Monoclinic YBS3 from first principles

YBS3 was derived from LaBS3 (C2/m) by replacing La by Y.

How was it computed?
Structure relaxed by r2SCAN in our DFT code. Also run on that structure: G0W0@HSE06 (VASP). Relaxed separately: PBEsol (our DFT code).

Computing times, on virtual CPUs of a shared AMD EPYC server
Method | k-points | One run
r2SCAN (our DFT code) | 4×4×6 | 35 s on 1 CPU
PBEsol (our DFT code) | 4×4×6 | 20 s on 1 CPU
r2SCAN+D3(BJ)-ATM+SOC (our DFT code) | 4×4×6 | 38 s on 2 CPUs
TASK (GPAW) | 4×4×6 | not given
HSE06 (VASP) | 2×2×3 | not given
B3LYP+SOC (our DFT code) | 2×2×3 | 2.1 min on 1 CPU
G0W0@HSE06 (VASP) | 2×2×4 | not given
evGW0@r2SCAN (VASP) | 2×2×4 | not given
One run is the wall time to compute the 10-atom cell from scratch, at fixed geometry with those k-points, plus any analysis of its bands, orbitals and charges, which differs between methods.

The G0W0@HSE06 gap is rough, as its basis and k-mesh aren't fully converged. The formation energy's elemental references include the S8 molecule.

What does the calculation predict?
Property | r2SCAN | G0W0@HSE06 | PBEsol
Band gap (eV) | 1.85 | 2.87 | 1.27
Formation energy (eV/atom) | −1.353 | n/a | −1.223
Volume per atom (Å³) | 18.21 | n/a | 17.53
Mean static permittivity | 13.8 | n/a | 14.1
Bulk modulus (GPa) | n/a | n/a | 80
Harmonic-mean electron mass (m_e) | 1.068 | n/a | 1.114

In r2SCAN the gap is indirect; the valence edge is mainly S p. The self-consistent evGW0@r2SCAN in the program VASP gives a band gap of 2.82 eV.

What is known of its stability?
At 0 K, r2SCAN finds no imaginary vibration at the zone centre, though the machine-learned potential PET-OMAD-S finds it unstable, with imaginary vibration in a supercell of 80 atoms (down to 38i cm⁻¹).

Where are the atoms?
The crystal is monoclinic (C2/m). Its primitive cell in fractional coordinates:
a, b, c = 6.726, 6.726, 4.193 Å; α, β, γ = 92.07°, 92.07°, 73.93°
B 0.6683 0.3317 0
B 0.3317 0.6683 0
S 0.4066 0.4066 0.2238
S 0.5934 0.5934 0.7762
S 0.9188 0.3333 0.2264
S 0.0812 0.6667 0.7736
S 0.6667 0.0812 0.7736
S 0.3333 0.9188 0.2264
Y 0.2201 0.2201 0.7412
Y 0.7799 0.7799 0.2588